Relaxed structures: Ga2O3

Biaxial strain was applied to Ga2O3 in the (010) plane. Positive strain is tensile. The atoms and the rest of the lattice relaxed, so that the only stress is the imposed one.

Ga2O3 (C2/m), -1.5% biaxial strain in the (010) plane, relaxed in PBEsol (VASP):
{"group": "C2/m", "cell": {"a": 12.097, "b": 3.079, "c": 5.727, "beta": 103.72}, "sites": [["Ga", "4i", 0.0894, 0, 0.7943], ["Ga", "4i", 0.1597, 0.5, 0.3121], ["O", "4i", 0.0035, 0.5, 0.7457], ["O", "4i", 0.1674, 0, 0.109], ["O", "4i", 0.1723, 0, 0.5603]]}

Ga2O3 (C2/m), -0.75% biaxial strain in the (010) plane, relaxed in PBEsol (VASP):
{"group": "C2/m", "cell": {"a": 12.189, "b": 3.064, "c": 5.77, "beta": 103.72}, "sites": [["Ga", "4i", 0.0899, 0, 0.7947], ["Ga", "4i", 0.1592, 0.5, 0.3132], ["O", "4i", 0.0036, 0.5, 0.7449], ["O", "4i", 0.1663, 0, 0.1091], ["O", "4i", 0.1728, 0, 0.5616]]}

Ga2O3 (C2/m), +0.75% biaxial strain in the (010) plane, relaxed in PBEsol (VASP):
{"group": "C2/m", "cell": {"a": 12.374, "b": 3.037, "c": 5.857, "beta": 103.72}, "sites": [["Ga", "4i", 0.0908, 0, 0.7954], ["Ga", "4i", 0.1583, 0.5, 0.3149], ["O", "4i", 0.0039, 0.5, 0.7433], ["O", "4i", 0.1641, 0, 0.1093], ["O", "4i", 0.1736, 0, 0.5639]]}

Ga2O3 (C2/m), +1.5% biaxial strain in the (010) plane, relaxed in PBEsol (VASP):
{"group": "C2/m", "cell": {"a": 12.466, "b": 3.024, "c": 5.901, "beta": 103.72}, "sites": [["Ga", "4i", 0.0912, 0, 0.7958], ["Ga", "4i", 0.1579, 0.5, 0.3157], ["O", "4i", 0.004, 0.5, 0.7427], ["O", "4i", 0.1631, 0, 0.1094], ["O", "4i", 0.1739, 0, 0.5647]]}

Ga2O3 (C2/m), +1.5% biaxial strain in the (010) plane, other dimensions held, relaxed in PBEsol (VASP):
{"group": "C2/m", "cell": {"a": 12.466, "b": 3.05, "c": 5.901, "beta": 103.72}, "sites": [["Ga", "4i", 0.0906, 0, 0.7955], ["Ga", "4i", 0.1579, 0.5, 0.3154], ["O", "4i", 0.0043, 0.5, 0.7425], ["O", "4i", 0.1622, 0, 0.1097], ["O", "4i", 0.174, 0, 0.5652]]}
